Relaxed structures: Cs2TiF6

The amount of O in Cs2TiF6 was varied, by putting it in place of one F atom in cells of 27, 18 and 9 atoms. In each cell the atoms and the lattice relaxed.

Cs2TiF6 (P-3m1), relaxed in revTPSS (VASP):
{"group": "P-3m1", "cell": {"a": 6.22, "c": 5.037}, "sites": [["Cs", "2d", "1/3", "2/3", 0.7029], ["F", "6i", 0.146, 0.292, 0.2111], ["Ti", "1a", 0, 0, 0]]}

Cs2TiF6 (P-3m1), relaxed in BLYP (SIESTA):
{"group": "P-3m1", "cell": {"a": 6.362, "c": 5.162}, "sites": [["Cs", "2d", "1/3", "2/3", 0.7031], ["F", "6i", 0.1438, 0.2875, 0.2075], ["Ti", "1a", 0, 0, 0]]}

O substituting for F in Cs2TiF6 (P-3m1), 5.56% O, spin-polarized, relaxed in PBEsol (Quantum ESPRESSO):
27
Lattice="6.1435 0.0322 -4.9819 -3.1081 -5.3561 -4.992 -3.068 5.3513 -5.011" pbc="T T T"
F -0.005 1.574 -11.05
F -1.362 -0.758 -11.046
F 1.327 -0.764 -11.036
Ti -0.02 0.027 -9.991
F -4.841 0.763 -8.951
F -1.374 0.81 -8.958
F 3.081 3.812 -8.957
F 1.681 -4.564 -8.927
F -0.023 -1.525 -8.93
F 1.325 0.792 -8.923
Cs -3.092 -1.76 -8.507
Cs 3.039 -1.788 -8.51
Cs 0.003 3.584 -8.473
Cs -0.062 -3.579 -6.513
Cs -3.093 1.783 -6.517
Cs 3.067 1.822 -6.47
F 4.799 -0.754 -6.052
F -1.375 -0.667 -6.096
F -0.049 1.623 -6.058
F -1.719 4.585 -6.074
F -3.114 -3.799 -6.04
F 1.294 -0.941 -5.936
Ti -0.012 0.04 -5
Ti -3.073 5.341 -5.019
F 1.39 0.899 -4.058
O 0.02 -1.521 -3.908
F -1.305 0.674 -3.813

O substituting for F in Cs2TiF6 (P-3m1), 5.56% O, spin-polarized, relaxed in BLYP (SIESTA):
27
Lattice="6.3612 0.0244 -5.1498 -3.2166 -5.5401 -5.1678 -3.1791 5.5243 -5.1733" pbc="T T T"
F -1.387 -0.785 -11.41
F 1.353 -0.794 -11.392
F -0.004 1.589 -11.408
Ti -0.023 0.012 -10.334
F 1.766 -4.738 -9.25
F -0.03 -1.569 -9.254
F -5.034 0.769 -9.262
F -1.402 0.809 -9.282
F 3.187 3.95 -9.264
F 1.347 0.792 -9.246
Cs 3.136 -1.853 -8.811
Cs -3.202 -1.829 -8.812
Cs 0.011 3.682 -8.774
Cs -0.063 -3.716 -6.748
Cs -3.198 1.829 -6.713
Cs 3.18 1.869 -6.68
F -1.416 -0.702 -6.257
F -0.05 1.631 -6.259
F -3.215 -3.955 -6.231
F 4.996 -0.774 -6.233
F -1.799 4.744 -6.244
F 1.301 -0.963 -6.14
Ti -0.015 0.031 -5.165
Ti -3.18 5.516 -5.175
F 1.421 0.911 -4.218
O 0.019 -1.539 -4.028
F -1.326 0.715 -3.967

O substituting for F in Cs2TiF6 (P-3m1), 8.33% O, spin-polarized, relaxed in PBEsol (Quantum ESPRESSO) (doubtful):
18
Lattice="3.0482 -5.3534 0.0243 3.1045 5.3858 0.0004 0.0412 -0.0231 9.981" pbc="T T T"
Ti 3.023 -5.299 0.032
F 1.394 0.907 0.929
O 3.144 3.87 1.086
F 4.859 0.726 1.238
Cs 3.07 -1.759 1.515
Cs 3.087 1.786 3.527
F 4.843 -0.782 3.943
F 3.08 -3.817 3.988
F 1.378 -0.79 3.978
Ti 6.156 0.008 5.028
F 4.78 0.778 6.044
F 1.324 0.743 6.101
F 3.092 3.802 6.056
Cs 3.064 -1.804 6.519
Cs 3.055 1.806 8.469
F 3.021 -3.743 8.946
F 4.783 -0.634 8.938
F 1.307 -0.952 9.03

O substituting for F in Cs2TiF6 (P-3m1), 8.33% O, spin-polarized, relaxed in revTPSS (VASP):
18
Lattice="3.089 -5.4101 0.0234 3.144 5.4416 0.0011 0.0409 -0.0217 10.0788" pbc="T T T"
Ti 3.066 -5.358 0.025
F 1.402 0.909 0.95
O 3.167 3.91 1.121
F 4.912 0.748 1.223
Cs 3.105 -1.778 1.519
Cs 3.128 1.802 3.577
F 3.119 -3.855 4.024
F 1.391 -0.799 4.015
F 4.904 -0.787 3.985
Ti 6.238 0.009 5.078
F 4.85 0.79 6.11
F 3.134 3.842 6.117
F 1.344 0.756 6.156
Cs 3.107 -1.819 6.566
Cs 3.097 1.819 8.57
F 3.064 -3.787 9.03
F 4.859 -0.662 9.02
F 1.328 -0.946 9.11

O substituting for F in Cs2TiF6 (P-3m1), 8.33% O, spin-polarized, relaxed in BLYP (SIESTA):
18
Lattice="3.1609 -5.5297 0.0163 3.2178 5.5623 0.0125 0.0479 -0.0044 10.3311" pbc="T T T"
Ti 3.132 -5.47 0.025
F 1.429 0.932 0.926
O 3.252 4.048 1.151
F 5.068 0.777 1.262
Cs 3.183 -1.811 1.543
Cs 3.206 1.841 3.666
F 3.202 -3.96 4.145
F 1.412 -0.8 4.142
F 5.052 -0.791 4.109
Ti 6.39 0.011 5.213
F 4.987 0.795 6.247
F 1.357 0.76 6.3
F 3.211 3.951 6.266
Cs 3.183 -1.857 6.725
Cs 3.178 1.868 8.761
F 3.128 -3.877 9.257
F 1.312 -0.946 9.34
F 4.97 -0.637 9.302
